Relaxed structures: Sb2SeTe2

A second layer was laid on a sheet of Sb2SeTe2, in different stackings. The atoms and the in-plane lattice relaxed, and the threefold axis kept the layers from sliding.

A sheet of Sb2SeTe2, two layers, parallel, Te over Sb, relaxed in PBE+D3(BJ) (VASP):
10
Lattice="4.1595 0 0 -2.0797 3.6022 0 0 0 30.5553" pbc="T T F"
Te 2.08 1.201 6.553
Sb 0 0 8.321
Te 0 2.401 10.344
Sb 2.08 1.201 12.353
Se 0 0 13.84
Te 2.08 1.201 16.718
Sb 0 0 18.49
Te 0 2.401 20.503
Sb 2.08 1.201 22.526
Se 0 0 23.997

A sheet of Sb2SeTe2, two layers, parallel, Te over Te, relaxed in PBE+D3(BJ) (VASP):
10
Lattice="4.172 0 0 -2.086 3.6131 0 0 0 30.5553" pbc="T T F"
Te 2.086 1.204 6.75
Sb 0 0 8.508
Te 0 2.409 10.53
Sb 2.086 1.204 12.53
Se 0 0 14.023
Te 0 2.409 16.536
Sb 2.086 1.204 18.306
Te 0 0 20.318
Sb 0 2.409 22.341
Se 2.086 1.204 23.801

A sheet of Sb2SeTe2, two layers, turned 180°, Te over Sb, relaxed in PBE+D3(BJ) (VASP):
10
Lattice="4.1619 0 0 -2.0809 3.6043 0 0 0 30.5553" pbc="T T F"
Te 2.081 1.201 6.636
Sb 0 0 8.399
Te 0 2.403 10.426
Sb 2.081 1.201 12.433
Se 0 0 13.923
Te 2.081 1.201 16.634
Sb 0 2.403 18.402
Te 0 0 20.424
Sb 2.081 1.201 22.447
Se 0 2.403 23.919

A sheet of Sb2SeTe2, two layers, turned 180°, Te over Se, relaxed in PBE+D3(BJ) (VASP):
10
Lattice="4.1553 0 0 -2.0776 3.5986 0 0 0 31.2553" pbc="T T F"
Te 2.078 1.2 6.531
Sb 0 0 8.3
Te 0 2.399 10.322
Sb 2.078 1.2 12.338
Se 0 0 13.822
Te 0 0 17.432
Sb 2.078 1.2 19.209
Te 0 2.399 21.223
Sb 0 0 23.248
Se 2.078 1.2 24.719
